Relaxed structures: Ge4RuP4

In Ge4RuP4, a fraction x of the Ge atoms was replaced by Sn. Every composition used one cell of 9 atoms with 4 of these sites, and the atoms and the lattice relaxed.

Ge4RuP4 (P1), relaxed in SG4 (VASP):
9
Lattice="1.6532 -4.76 0.0002 5.7273 0.0011 0.0014 0.4711 -2.2823 5.8454" pbc="T T T"
Ru 0.002 -0.002 0
P 3.336 -3.29 0.67
Ge 5.588 -3.686 1.309
P 0.416 -1.427 1.801
Ge 2.502 -2.114 2.498
P 5.111 -4.905 3.291
Ge 7.23 -5.563 4.013
P 2.091 -3.302 4.468
Ge 4.312 -3.687 5.164

Ge4RuP4 (P1), relaxed in HSE12s (our DFT code):
9
Lattice="1.6643 -4.7773 0.0027 5.7609 -0.0005 -0.0002 0.4729 -2.2943 5.8669" pbc="T T T"
P 3.353 -3.279 0.693
Ge 5.612 -3.698 1.315
P 0.422 -1.441 1.819
Ge 2.499 -2.114 2.514
P 5.158 -4.937 3.296
Ge 7.272 -5.585 4.026
P 2.12 -3.323 4.472
Ge 4.344 -3.724 5.169
Ru 7.887 -7.07 5.867

Sn2Ge2RuP4 (P1), relaxed in SG4 (VASP):
9
Lattice="1.6819 -4.8811 -0.0192 5.9708 0.0513 -0.0032 0.4667 -2.3212 6.0043" pbc="T T T"
Ru 1.688 -4.835 0.008
P 3.53 -3.502 0.648
Ge 5.848 -3.7 1.317
P 6.306 -1.361 1.83
Sn 2.607 -2.169 2.54
P 5.383 -4.933 3.312
Ge 7.481 -5.645 4.111
P 2.009 -3.406 4.645
Sn 4.426 -3.695 5.317

Sn2Ge2RuP4 (P1), relaxed in HSE12s (our DFT code):
9
Lattice="1.695 -4.9051 -0.0157 6 0.0456 -0.0013 0.4733 -2.336 6.0386" pbc="T T T"
Ru 1.687 -4.863 0.005
P 3.54 -3.481 0.685
Ge 5.865 -3.726 1.33
P 6.347 -1.386 1.853
Sn 2.598 -2.169 2.569
P 5.426 -4.979 3.326
Ge 7.522 -5.675 4.131
P 2.056 -3.43 4.66
Sn 4.471 -3.745 5.332

Sn4RuP4 (P1), relaxed in SG4 (VASP):
9
Lattice="1.7663 -5.089 -0.0184 6.0884 -0.0095 0.0131 0.517 -2.4126 6.2347" pbc="T T T"
Ru 0.078 -0.019 0.019
P 3.518 -3.62 0.66
Sn 5.979 -3.938 1.369
P 0.433 -1.45 1.846
Sn 2.676 -2.293 2.644
P 5.42 -5.231 3.513
Sn 7.739 -5.933 4.289
P 2.174 -3.461 4.843
Sn 4.598 -3.898 5.547
